Relaxed structures: NbPt2

In NbPt2, every Pt atom was replaced by Ni or Cu. Each began in the structure of NbPt2, and the atoms and the lattice relaxed within its symmetry.

NbPt2 (Immm), relaxed in MS-PBEl (VASP):
{"group": "Immm", "cell": {"a": 2.787, "b": 3.955, "c": 8.462}, "sites": [["Nb", "2a", 0, 0, 0], ["Pt", "4i", 0, 0, 0.3352]]}

NbNi2 (Immm), relaxed in MS-PBEl (VASP):
{"group": "Immm", "cell": {"a": 2.808, "b": 3.474, "c": 7.873}, "sites": [["Nb", "2a", 0, 0, 0], ["Ni", "4i", 0, 0, 0.3288]]}

NbNi2 (Immm), held on the lattice of NbPt2, relaxed in r2SCAN (VASP):
{"group": "Immm", "cell": {"a": 2.808, "b": 3.971, "c": 8.523}, "sites": [["Nb", "2a", 0, 0, 0], ["Ni", "4i", 0, 0, 0.3295]]}

NbNi2 (Immm), held on the lattice of NbPt2, relaxed in PBEsol (VASP):
{"group": "Immm", "cell": {"a": 2.787, "b": 3.951, "c": 8.452}, "sites": [["Nb", "2a", 0, 0, 0], ["Ni", "4i", 0, 0, 0.33]]}

NbNi2 (Immm), held on the lattice of NbPt2, relaxed in MS-PBEl (VASP):
{"group": "Immm", "cell": {"a": 2.787, "b": 3.955, "c": 8.462}, "sites": [["Nb", "2a", 0, 0, 0], ["Ni", "4i", 0, 0, 0.3287]]}
